KBiO3 (R-3)

KBiO3 was built from AgSbO3 (R-3) by replacing Ag by K, then replacing Sb by Bi.

ABINIT relaxed the cell in PBE, with SPMS norm-conserving pseudopotentials, a 40 Ha cutoff and 0.02 eV Gaussian smearing. That geometry also served for the hybrid HSE06@PBE (GPAW) and r2SCAN (VASP). A copy was also relaxed with the machine-learned potential MACE-MPA-0.

Computing times, on virtual CPUs of a shared server
Method | k-points | One run
PBE (ABINIT) | 5×5×5 | 3.2 min on 16 CPUs
r2SCAN (VASP) | 5×5×5 | not given
HSE06@PBE (GPAW) | 3×3×3 | not given
MACE-MPA-0 | n/a | under 1 s on 1 CPU
One run is the wall time to compute the 10-atom cell from scratch, at fixed geometry with those k-points, plus any analysis of its bands, orbitals and charges, which differs between methods.

Spin-orbit coupling is left out of the properties listed below, though the crystal holds Bi.

The crystal is trigonal, R-3 (No. 148, hexagonal axes), with a = 5.799 Å, c = 18.565 Å. Its sites are O 18f (0.3422, 0.0703, 0.0999); K 6c (0, 0, 0.3619); Bi 6c (0, 0, 0.1620). K has 6 O at 2.67 to 2.95 Å; Bi has 6 O at 2.15 to 2.18 Å.

Property | Method and value
Band gap (eV) | PBE gives 1.16, HSE06@PBE gives 2.38, r2SCAN gives 1.47
Formation energy (eV/atom) | PBE gives −1.116, MACE-MPA-0 gives −1.353
Volume per atom (Å³) | PBE gives 18.02, MACE-MPA-0 gives 18.08
Bulk modulus (GPa) | MACE-MPA-0 gives 45
Shear modulus (GPa) | MACE-MPA-0 gives 21
Debye temperature from elasticity (K) | MACE-MPA-0 gives 248

In PBE the gap is indirect; the valence edge is mainly O p; the conduction edge is mainly O p and Bi s.

At 0 K, local-orbital PBEsol+D3 in the program SIESTA finds no imaginary vibration at the zone centre.